Relaxed structures: TiCu

Hydrostatic pressure was applied to TiCu. The atoms and the lattice relaxed at each pressure.

TiCu (P-6m2), unstable to distortion according to a learned potential, relaxed in r2SCAN (VASP):
{"group": "P-6m2", "cell": {"a": 2.693, "c": 4.522}, "sites": [["Cu", "1f", "2/3", "1/3", 0.5], ["Ti", "1a", 0, 0, 0]]}

TiCu (P-6m2), at 1.5 GPa, relaxed in r2SCAN (VASP):
{"group": "P-6m2", "cell": {"a": 2.679, "c": 4.512}, "sites": [["Cu", "1f", "2/3", "1/3", 0.5], ["Ti", "1a", 0, 0, 0]]}

TiCu (P-6m2), at 1.5 GPa, relaxed in PBEsol (VASP):
{"group": "P-6m2", "cell": {"a": 2.637, "c": 4.515}, "sites": [["Cu", "1f", "2/3", "1/3", 0.5], ["Ti", "1a", 0, 0, 0]]}

TiCu (P-6m2), at 3 GPa, relaxed in r2SCAN (VASP):
{"group": "P-6m2", "cell": {"a": 2.666, "c": 4.502}, "sites": [["Cu", "1f", "2/3", "1/3", 0.5], ["Ti", "1a", 0, 0, 0]]}

TiCu (P-6m2), at 3 GPa, relaxed in PBEsol (VASP):
{"group": "P-6m2", "cell": {"a": 2.625, "c": 4.503}, "sites": [["Cu", "1f", "2/3", "1/3", 0.5], ["Ti", "1a", 0, 0, 0]]}

TiCu (P-6m2), at 4.5 GPa, relaxed in r2SCAN (VASP):
{"group": "P-6m2", "cell": {"a": 2.653, "c": 4.492}, "sites": [["Cu", "1f", "2/3", "1/3", 0.5], ["Ti", "1a", 0, 0, 0]]}

TiCu (P-6m2), at 4.5 GPa, relaxed in PBEsol (VASP):
{"group": "P-6m2", "cell": {"a": 2.614, "c": 4.492}, "sites": [["Cu", "1f", "2/3", "1/3", 0.5], ["Ti", "1a", 0, 0, 0]]}
